Relaxed structures: MgGeSe2

In MgGeSe2, every Ge atom was replaced by Sn or Pb. Each began in the structure of MgGeSe2, and the atoms and the lattice relaxed within its symmetry.

MgGeSe2 (P-3m1), relaxed in PBEsol (VASP):
{"group": "P-3m1", "cell": {"a": 3.9, "c": 6.523}, "sites": [["Ge", "1b", 0, 0, 0.5], ["Mg", "1a", 0, 0, 0], ["Se", "2d", "1/3", "2/3", 0.2399]]}

MgGeSe2 (P-3m1), relaxed in LDA (Quantum ESPRESSO):
{"group": "P-3m1", "cell": {"a": 3.865, "c": 6.461}, "sites": [["Ge", "1b", 0, 0, 0.5], ["Mg", "1a", 0, 0, 0], ["Se", "2d", "1/3", "2/3", 0.2395]]}

MgGeSe2 (P-3m1), relaxed in CAM-B3LYP (VASP):
{"group": "P-3m1", "cell": {"a": 3.936, "c": 6.636}, "sites": [["Ge", "1b", 0, 0, 0.5], ["Mg", "1a", 0, 0, 0], ["Se", "2d", "1/3", "2/3", 0.2357]]}

MgGeSe2 (P-3m1), relaxed in HSE06 (VASP):
{"group": "P-3m1", "cell": {"a": 3.916, "c": 6.574}, "sites": [["Ge", "1b", 0, 0, 0.5], ["Mg", "1a", 0, 0, 0], ["Se", "2d", "1/3", "2/3", 0.2384]]}

MgGeSe2 (P-3m1), relaxed in vdW-DF-cx (SIESTA):
{"group": "P-3m1", "cell": {"a": 3.947, "c": 6.639}, "sites": [["Ge", "1b", 0, 0, 0.5], ["Mg", "1a", 0, 0, 0], ["Se", "2d", "1/3", "2/3", 0.2374]]}

MgSnSe2 (P-3m1), relaxed in PBEsol (VASP):
{"group": "P-3m1", "cell": {"a": 4.007, "c": 6.863}, "sites": [["Mg", "1a", 0, 0, 0], ["Se", "2d", "1/3", "2/3", 0.2202], ["Sn", "1b", 0, 0, 0.5]]}

MgSnSe2 (P-3m1), relaxed in LDA (Quantum ESPRESSO):
{"group": "P-3m1", "cell": {"a": 3.967, "c": 6.794}, "sites": [["Mg", "1a", 0, 0, 0], ["Se", "2d", "1/3", "2/3", 0.2197], ["Sn", "1b", 0, 0, 0.5]]}

MgSnSe2 (P-3m1), relaxed in CAM-B3LYP (VASP):
{"group": "P-3m1", "cell": {"a": 4.043, "c": 6.969}, "sites": [["Mg", "1a", 0, 0, 0], ["Se", "2d", "1/3", "2/3", 0.2185], ["Sn", "1b", 0, 0, 0.5]]}

MgSnSe2 (P-3m1), relaxed in HSE06 (VASP):
{"group": "P-3m1", "cell": {"a": 4.024, "c": 6.92}, "sites": [["Mg", "1a", 0, 0, 0], ["Se", "2d", "1/3", "2/3", 0.2195], ["Sn", "1b", 0, 0, 0.5]]}

MgSnSe2 (P-3m1), relaxed in vdW-DF-cx (SIESTA):
{"group": "P-3m1", "cell": {"a": 4.05, "c": 6.955}, "sites": [["Mg", "1a", 0, 0, 0], ["Se", "2d", "1/3", "2/3", 0.2193], ["Sn", "1b", 0, 0, 0.5]]}

MgPbSe2 (P-3m1), relaxed in PBEsol (VASP):
{"group": "P-3m1", "cell": {"a": 4.037, "c": 6.956}, "sites": [["Mg", "1a", 0, 0, 0], ["Pb", "1b", 0, 0, 0.5], ["Se", "2d", "1/3", "2/3", 0.2143]]}

MgPbSe2 (P-3m1), relaxed in LDA (Quantum ESPRESSO):
{"group": "P-3m1", "cell": {"a": 3.996, "c": 6.884}, "sites": [["Mg", "1a", 0, 0, 0], ["Pb", "1b", 0, 0, 0.5], ["Se", "2d", "1/3", "2/3", 0.2141]]}

MgPbSe2 (P-3m1), relaxed in CAM-B3LYP (VASP):
{"group": "P-3m1", "cell": {"a": 4.075, "c": 7.047}, "sites": [["Mg", "1a", 0, 0, 0], ["Pb", "1b", 0, 0, 0.5], ["Se", "2d", "1/3", "2/3", 0.2139]]}

MgPbSe2 (P-3m1), relaxed in HSE06 (VASP):
{"group": "P-3m1", "cell": {"a": 4.056, "c": 7.01}, "sites": [["Mg", "1a", 0, 0, 0], ["Pb", "1b", 0, 0, 0.5], ["Se", "2d", "1/3", "2/3", 0.214]]}

MgPbSe2 (P-3m1), relaxed in vdW-DF-cx (SIESTA):
{"group": "P-3m1", "cell": {"a": 4.079, "c": 7.036}, "sites": [["Mg", "1a", 0, 0, 0], ["Pb", "1b", 0, 0, 0.5], ["Se", "2d", "1/3", "2/3", 0.2144]]}

MgSnSe2 (P-3m1), held on the lattice of MgGeSe2, relaxed in PBEsol (VASP):
{"group": "P-3m1", "cell": {"a": 3.9, "c": 6.523}, "sites": [["Mg", "1a", 0, 0, 0], ["Se", "2d", "1/3", "2/3", 0.2182], ["Sn", "1b", 0, 0, 0.5]]}

MgSnSe2 (P-3m1), held on the lattice of MgGeSe2, relaxed in LDA (Quantum ESPRESSO):
{"group": "P-3m1", "cell": {"a": 3.865, "c": 6.461}, "sites": [["Mg", "1a", 0, 0, 0], ["Se", "2d", "1/3", "2/3", 0.2176], ["Sn", "1b", 0, 0, 0.5]]}

MgSnSe2 (P-3m1), held on the lattice of MgGeSe2, relaxed in CAM-B3LYP (VASP):
{"group": "P-3m1", "cell": {"a": 3.937, "c": 6.635}, "sites": [["Mg", "1a", 0, 0, 0], ["Se", "2d", "1/3", "2/3", 0.2168], ["Sn", "1b", 0, 0, 0.5]]}

MgSnSe2 (P-3m1), held on the lattice of MgGeSe2, relaxed in HSE06 (VASP):
{"group": "P-3m1", "cell": {"a": 3.916, "c": 6.574}, "sites": [["Mg", "1a", 0, 0, 0], ["Se", "2d", "1/3", "2/3", 0.2177], ["Sn", "1b", 0, 0, 0.5]]}

MgSnSe2 (P-3m1), held on the lattice of MgGeSe2, relaxed in vdW-DF-cx (SIESTA):
{"group": "P-3m1", "cell": {"a": 3.947, "c": 6.639}, "sites": [["Mg", "1a", 0, 0, 0], ["Se", "2d", "1/3", "2/3", 0.2172], ["Sn", "1b", 0, 0, 0.5]]}
